Relaxed structures: NiAg2Al5

Films of NiAg2Al5 with (11-20) faces were cut to different thicknesses. Each has the bulk's composition, and bare surfaces. The in-plane lattice was held at the bulk's, and all atoms relaxed.

The (11-20) surface of NiAg2Al5 (R3m), 4.3 Å film, spin-polarized, relaxed in PBEsol (doubtful: the cells may differ in a second way, such as a distortion that only some of them made, so their differences needn't come from the stated change):
24
Lattice="17.6666 0.0232 0 -0.4633 4.8989 0 0 0 15.8546" pbc="T T F"
Al 8.676 0.33 6.482
Al 15.468 0.281 6.49
Al -0.045 1.818 6.477
Ag 10.765 1.983 6.493
Ag 2.059 3.414 6.534
Al 12.872 3.588 6.468
Al 6.015 3.767 6.507
Ni 4.362 2.094 6.811
Ag 2.223 0.955 7.927
Al 13.072 1.164 7.927
Al 6.321 1.256 7.927
Al 15.239 2.716 7.927
Al 8.504 2.791 7.927
Al -0.268 4.257 7.927
Ag 10.563 4.43 7.927
Ni 4.174 4.458 7.927
Ni 4.362 2.094 9.044
Ag 2.059 3.414 9.32
Al 6.015 3.767 9.348
Al 8.676 0.33 9.372
Al 15.468 0.281 9.364
Al -0.045 1.818 9.378
Ag 10.765 1.983 9.362
Al 12.872 3.588 9.387

The (11-20) surface of NiAg2Al5 (R3m), 5.7 Å film, relaxed in PBEsol (doubtful: the cells may differ in a second way, such as a distortion that only some of them made, so their differences needn't come from the stated change):
32
Lattice="17.6666 0.0232 0 -0.4633 4.8989 0 0 0 17.2819" pbc="T T F"
Al 8.663 0.325 6.526
Ag 10.772 1.94 6.521
Al 6.007 3.743 6.515
Al 15.482 0.283 6.58
Al 0.002 1.852 6.564
Ag 2.07 3.475 6.56
Al 12.86 3.565 6.569
Ni 4.364 2.188 7.023
Al 13.065 1.12 7.831
Al 8.456 2.774 7.815
Al -0.256 4.291 7.814
Ag 10.514 4.39 7.775
Ag 2.251 1.018 7.859
Al 6.308 1.221 7.881
Al 15.244 2.719 7.867
Ni 4.157 4.448 7.919
Al 15.476 0.27 9.415
Ni 4.389 1.999 9.362
Ag 2.02 3.467 9.423
Al 6.076 3.671 9.401
Al 8.687 0.324 9.467
Al -0.025 1.842 9.468
Ag 10.746 1.94 9.507
Al 12.834 3.569 9.451
Ni 4.133 4.637 10.259
Ag 2.301 1.026 10.722
Al 13.092 1.116 10.713
Al 15.25 2.733 10.702
Al -0.23 4.302 10.718
Al 6.239 1.293 10.766
Al 8.431 2.774 10.756
Ag 10.541 4.39 10.761

The (11-20) surface of NiAg2Al5 (R3m), 7.1 Å film, relaxed in PBEsol (doubtful: the cells may differ in a second way, such as a distortion that only some of them made, so their differences needn't come from the stated change):
40
Lattice="17.6666 0.0232 0 -0.4633 4.8989 0 0 0 18.7092" pbc="T T F"
Al 8.735 0.032 6.529
Ag 10.778 1.879 6.459
Al -0.086 2.48 6.547
Al 12.866 3.654 6.533
Al 15.444 0.631 6.603
Al 5.974 3.068 6.562
Ag 2.057 4.246 6.569
Ni 4.449 1.312 6.987
Al 8.481 2.485 7.844
Ag 10.561 4.327 7.798
Al 6.4 0.555 7.929
Al 13.049 1.249 7.879
Ag 2.141 1.813 7.901
Al 15.21 3.082 7.909
Al -0.297 4.89 7.862
Ni 4.231 3.729 8.06
Al 8.743 0.031 9.355
Al 15.431 0.611 9.355
Ni 4.461 1.19 9.355
Ag 10.733 1.872 9.355
Al -0.101 2.484 9.355
Al 6.106 2.956 9.355
Al 12.813 3.656 9.355
Ag 1.96 4.274 9.355
Ni 4.231 3.729 10.649
Al 6.4 0.555 10.78
Al 13.049 1.249 10.83
Ag 2.141 1.813 10.808
Al 15.21 3.082 10.8
Al -0.297 4.89 10.847
Al 8.481 2.485 10.865
Ag 10.561 4.327 10.911
Ni 4.449 1.312 11.723
Al 15.444 0.631 12.106
Al 5.974 3.068 12.147
Ag 2.057 4.246 12.14
Al 8.735 0.032 12.18
Ag 10.778 1.879 12.25
Al -0.086 2.48 12.163
Al 12.866 3.654 12.176
